Relaxed structures: Tl6SBr4

In Tl6SBr4, one Tl atom in 24 (site 1 of 2) was replaced by Cd or Pb. All runs used one cell of 44 atoms, in which the atoms and the lattice relaxed.

Tl6SBr4 (P4/mnc), relaxed in r2SCAN (our DFT code):
{"group": "P4/mnc", "cell": {"a": 8.812, "c": 9.437}, "sites": [["Br", "8g", 0.1677, 0.6677, 0.25], ["S", "2a", 0, 0, 0], ["Tl", "4e", 0, 0, 0.3029], ["Tl", "8h", 0.1069, 0.318, 0]]}

Tl6SBr4 (P4/mnc), relaxed in PBEsol (our DFT code):
{"group": "P4/mnc", "cell": {"a": 8.6, "c": 9.26}, "sites": [["Br", "8g", 0.1667, 0.6667, 0.25], ["S", "2a", 0, 0, 0], ["Tl", "4e", 0, 0, 0.3061], ["Tl", "8h", 0.1083, 0.3211, 0]]}

Tl6SBr4 (P4/mnc), relaxed in r2SCAN+rVV10 (our DFT code):
{"group": "P4/mnc", "cell": {"a": 8.627, "c": 9.324}, "sites": [["Br", "8g", 0.1627, 0.6627, 0.25], ["S", "2a", 0, 0, 0], ["Tl", "4e", 0, 0, 0.3053], ["Tl", "8h", 0.1152, 0.3218, 0]]}

Tl6SBr4 (P4/mnc), relaxed in HISS (our DFT code):
{"group": "P4/mnc", "cell": {"a": 8.861, "c": 9.441}, "sites": [["Br", "8g", 0.1724, 0.6724, 0.25], ["S", "2a", 0, 0, 0], ["Tl", "4e", 0, 0, 0.3022], ["Tl", "8h", 0.0999, 0.3164, 0]]}

Tl6SBr4 (P4/mnc), relaxed in HSE06 (VASP):
{"group": "P4/mnc", "cell": {"a": 8.999, "c": 9.52}, "sites": [["Br", "8g", 0.1757, 0.6757, 0.25], ["S", "2a", 0, 0, 0], ["Tl", "4e", 0, 0, 0.3011], ["Tl", "8h", 0.0962, 0.3135, 0]]}

Cd substituting for Tl (site 1 of 2) in Tl6SBr4 (P4/mnc), 1 in 24, spin-polarized, relaxed in r2SCAN (our DFT code):
{"group": "I4", "cell": {"a": 12.429, "c": 18.797}, "sites": [["Br", "8c", 0.0791, 0.2437, 0.1282], ["Br", "8c", 0.0809, 0.2489, 0.8766], ["Br", "8c", 0.0835, 0.249, 0.374], ["Br", "8c", 0.0839, 0.2501, 0.6244], ["Cd", "2a", 0, 0, 0.1422], ["S", "2a", 0, 0, 0.005], ["S", "2a", 0, 0, 0.4982], ["S", "4b", 0, 0.5, 0.2502], ["Tl", "2a", 0, 0, 0.3385], ["Tl", "2a", 0, 0, 0.6498], ["Tl", "2a", 0, 0, 0.8494], ["Tl", "4b", 0, 0.5, 0.0993], ["Tl", "4b", 0, 0.5, 0.4016], ["Tl", "8c", 0.1034, 0.7877, 0.4984], ["Tl", "8c", 0.1048, 0.7127, 0.7498], ["Tl", "8c", 0.107, 0.7152, 0.2503], ["Tl", "8c", 0.1077, 0.7862, 0.0019]]}

Cd substituting for Tl (site 1 of 2) in Tl6SBr4 (P4/mnc), 1 in 24, spin-polarized, relaxed in PBEsol (our DFT code):
{"group": "I4", "cell": {"a": 12.143, "c": 18.359}, "sites": [["Br", "8c", 0.0788, 0.2438, 0.129], ["Br", "8c", 0.0814, 0.249, 0.877], ["Br", "8c", 0.0837, 0.2485, 0.3735], ["Br", "8c", 0.0846, 0.2498, 0.6239], ["Cd", "2a", 0, 0, 0.147], ["S", "2a", 0, 0, 0.0054], ["S", "2a", 0, 0, 0.4953], ["S", "4b", 0, 0.5, 0.2505], ["Tl", "2a", 0, 0, 0.3347], ["Tl", "2a", 0, 0, 0.6504], ["Tl", "2a", 0, 0, 0.848], ["Tl", "4b", 0, 0.5, 0.0977], ["Tl", "4b", 0, 0.5, 0.4037], ["Tl", "8c", 0.1049, 0.7851, 0.4978], ["Tl", "8c", 0.1058, 0.715, 0.7498], ["Tl", "8c", 0.1086, 0.7847, 0.0022], ["Tl", "8c", 0.1089, 0.7166, 0.2505]]}

Cd substituting for Tl (site 1 of 2) in Tl6SBr4 (P4/mnc), 1 in 24, spin-polarized, relaxed in r2SCAN+rVV10 (our DFT code):
{"group": "I4", "cell": {"a": 12.17, "c": 18.575}, "sites": [["Br", "8c", 0.0839, 0.2437, 0.1279], ["Br", "8c", 0.0859, 0.2488, 0.8763], ["Br", "8c", 0.0878, 0.249, 0.3744], ["Br", "8c", 0.0887, 0.25, 0.6246], ["Cd", "2a", 0, 0, 0.1434], ["S", "2a", 0, 0, 0.0045], ["S", "2a", 0, 0, 0.4983], ["S", "4b", 0, 0.5, 0.2503], ["Tl", "2a", 0, 0, 0.3373], ["Tl", "2a", 0, 0, 0.6511], ["Tl", "2a", 0, 0, 0.8476], ["Tl", "4b", 0, 0.5, 0.0982], ["Tl", "4b", 0, 0.5, 0.4029], ["Tl", "8c", 0.1017, 0.7817, 0.4989], ["Tl", "8c", 0.1029, 0.7185, 0.7498], ["Tl", "8c", 0.105, 0.721, 0.2505], ["Tl", "8c", 0.1052, 0.7802, 0.0013]]}

Cd substituting for Tl (site 1 of 2) in Tl6SBr4 (P4/mnc), 1 in 24, spin-polarized, relaxed in HISS (our DFT code):
{"group": "I4", "cell": {"a": 12.499, "c": 18.81}, "sites": [["Br", "8c", 0.0743, 0.2438, 0.1285], ["Br", "8c", 0.0757, 0.2488, 0.8768], ["Br", "8c", 0.0787, 0.249, 0.3737], ["Br", "8c", 0.0792, 0.2503, 0.6241], ["Cd", "2a", 0, 0, 0.1419], ["S", "2a", 0, 0, 0.0057], ["S", "2a", 0, 0, 0.4987], ["S", "4b", 0, 0.5, 0.2501], ["Tl", "2a", 0, 0, 0.3388], ["Tl", "2a", 0, 0, 0.6496], ["Tl", "2a", 0, 0, 0.8498], ["Tl", "4b", 0, 0.5, 0.0996], ["Tl", "4b", 0, 0.5, 0.4013], ["Tl", "8c", 0.1058, 0.7921, 0.4981], ["Tl", "8c", 0.1074, 0.7084, 0.7498], ["Tl", "8c", 0.1095, 0.7109, 0.2502], ["Tl", "8c", 0.1109, 0.7906, 0.0021]]}

Cd substituting for Tl (site 1 of 2) in Tl6SBr4 (P4/mnc), 1 in 24, spin-polarized, relaxed in HSE06 (VASP):
{"group": "I4", "cell": {"a": 12.683, "c": 18.946}, "sites": [["Br", "8c", 0.0722, 0.2439, 0.1286], ["Br", "8c", 0.0731, 0.2488, 0.8771], ["Br", "8c", 0.0762, 0.2491, 0.3736], ["Br", "8c", 0.0765, 0.2503, 0.6239], ["Cd", "2a", 0, 0, 0.1419], ["S", "2a", 0, 0, 0.0057], ["S", "2a", 0, 0, 0.4978], ["S", "4b", 0, 0.5, 0.2501], ["Tl", "2a", 0, 0, 0.3393], ["Tl", "2a", 0, 0, 0.6485], ["Tl", "2a", 0, 0, 0.8509], ["Tl", "4b", 0, 0.5, 0.1], ["Tl", "4b", 0, 0.5, 0.4007], ["Tl", "8c", 0.106, 0.7948, 0.4978], ["Tl", "8c", 0.1074, 0.7059, 0.7499], ["Tl", "8c", 0.1091, 0.7081, 0.2501], ["Tl", "8c", 0.1108, 0.7935, 0.0027]]}

Pb substituting for Tl (site 1 of 2) in Tl6SBr4 (P4/mnc), 1 in 24, spin-polarized, relaxed in r2SCAN (our DFT code):
{"group": "I4", "cell": {"a": 12.358, "c": 19.049}, "sites": [["Br", "8c", 0.0777, 0.2383, 0.1272], ["Br", "8c", 0.0816, 0.2482, 0.8753], ["Br", "8c", 0.0858, 0.2505, 0.3755], ["Br", "8c", 0.0866, 0.2504, 0.6251], ["Pb", "2a", 0, 0, 0.1414], ["S", "2a", 0, 0, 0.001], ["S", "2a", 0, 0, 0.4985], ["S", "4b", 0, 0.5, 0.2504], ["Tl", "2a", 0, 0, 0.3465], ["Tl", "2a", 0, 0, 0.6504], ["Tl", "2a", 0, 0, 0.8448], ["Tl", "4b", 0, 0.5, 0.1003], ["Tl", "4b", 0, 0.5, 0.4017], ["Tl", "8c", 0.1002, 0.7849, 0.5003], ["Tl", "8c", 0.1028, 0.7148, 0.75], ["Tl", "8c", 0.1063, 0.7153, 0.2528], ["Tl", "8c", 0.1084, 0.7818, 0.9969]]}

Pb substituting for Tl (site 1 of 2) in Tl6SBr4 (P4/mnc), 1 in 24, spin-polarized, relaxed in PBEsol (our DFT code):
{"group": "I4", "cell": {"a": 12.066, "c": 18.643}, "sites": [["Br", "8c", 0.0797, 0.2404, 0.1268], ["Br", "8c", 0.0833, 0.2479, 0.8754], ["Br", "8c", 0.0869, 0.2505, 0.3753], ["Br", "8c", 0.0877, 0.2502, 0.625], ["Pb", "2a", 0, 0, 0.1445], ["S", "2a", 0, 0, 0.0013], ["S", "2a", 0, 0, 0.4979], ["S", "4b", 0, 0.5, 0.2506], ["Tl", "2a", 0, 0, 0.345], ["Tl", "2a", 0, 0, 0.651], ["Tl", "2a", 0, 0, 0.8436], ["Tl", "4b", 0, 0.5, 0.0979], ["Tl", "4b", 0, 0.5, 0.4038], ["Tl", "8c", 0.1012, 0.7815, 0.5005], ["Tl", "8c", 0.1033, 0.7169, 0.7499], ["Tl", "8c", 0.1068, 0.7174, 0.2525], ["Tl", "8c", 0.108, 0.7789, 0.9975]]}

Pb substituting for Tl (site 1 of 2) in Tl6SBr4 (P4/mnc), 1 in 24, spin-polarized, relaxed in r2SCAN+rVV10 (our DFT code):
{"group": "I4", "cell": {"a": 12.12, "c": 18.775}, "sites": [["Br", "8c", 0.0831, 0.2406, 0.1269], ["Br", "8c", 0.0864, 0.2477, 0.8757], ["Br", "8c", 0.0895, 0.2505, 0.3752], ["Br", "8c", 0.0909, 0.2501, 0.6249], ["Pb", "2a", 0, 0, 0.1436], ["S", "2a", 0, 0, 0.002], ["S", "2a", 0, 0, 0.498], ["S", "4b", 0, 0.5, 0.2505], ["Tl", "2a", 0, 0, 0.3452], ["Tl", "2a", 0, 0, 0.6507], ["Tl", "2a", 0, 0, 0.8439], ["Tl", "4b", 0, 0.5, 0.0982], ["Tl", "4b", 0, 0.5, 0.4033], ["Tl", "8c", 0.0992, 0.7788, 0.5005], ["Tl", "8c", 0.101, 0.7196, 0.7497], ["Tl", "8c", 0.1045, 0.7203, 0.2526], ["Tl", "8c", 0.1058, 0.7754, 0.9977]]}

Pb substituting for Tl (site 1 of 2) in Tl6SBr4 (P4/mnc), 1 in 24, spin-polarized, relaxed in HISS (our DFT code):
{"group": "I4", "cell": {"a": 12.406, "c": 19.057}, "sites": [["Br", "8c", 0.0737, 0.2371, 0.1275], ["Br", "8c", 0.078, 0.2485, 0.8751], ["Br", "8c", 0.0828, 0.2505, 0.3753], ["Br", "8c", 0.083, 0.2505, 0.6253], ["Pb", "2a", 0, 0, 0.1412], ["S", "2a", 0, 0, 0.0015], ["S", "2a", 0, 0, 0.4986], ["S", "4b", 0, 0.5, 0.2505], ["Tl", "2a", 0, 0, 0.3464], ["Tl", "2a", 0, 0, 0.6507], ["Tl", "2a", 0, 0, 0.845], ["Tl", "4b", 0, 0.5, 0.1012], ["Tl", "4b", 0, 0.5, 0.4012], ["Tl", "8c", 0.1016, 0.7888, 0.5002], ["Tl", "8c", 0.1045, 0.7121, 0.7502], ["Tl", "8c", 0.1078, 0.7127, 0.2528], ["Tl", "8c", 0.1108, 0.7859, 0.9965]]}

Pb substituting for Tl (site 1 of 2) in Tl6SBr4 (P4/mnc), 1 in 24, spin-polarized, relaxed in HSE06 (VASP):
{"group": "I4", "cell": {"a": 12.58, "c": 19.208}, "sites": [["Br", "8c", 0.0714, 0.2355, 0.1277], ["Br", "8c", 0.0757, 0.2483, 0.8751], ["Br", "8c", 0.0804, 0.2508, 0.6252], ["Br", "8c", 0.0804, 0.2506, 0.3752], ["Pb", "2a", 0, 0, 0.1406], ["S", "2a", 0, 0, 0.0013], ["S", "2a", 0, 0, 0.4987], ["S", "4b", 0, 0.5, 0.2502], ["Tl", "2a", 0, 0, 0.347], ["Tl", "2a", 0, 0, 0.65], ["Tl", "2a", 0, 0, 0.8456], ["Tl", "4b", 0, 0.5, 0.1016], ["Tl", "4b", 0, 0.5, 0.4004], ["Tl", "8c", 0.1014, 0.7911, 0.5001], ["Tl", "8c", 0.1041, 0.7097, 0.7504], ["Tl", "8c", 0.1076, 0.7105, 0.2527], ["Tl", "8c", 0.1106, 0.7887, 0.9965]]}
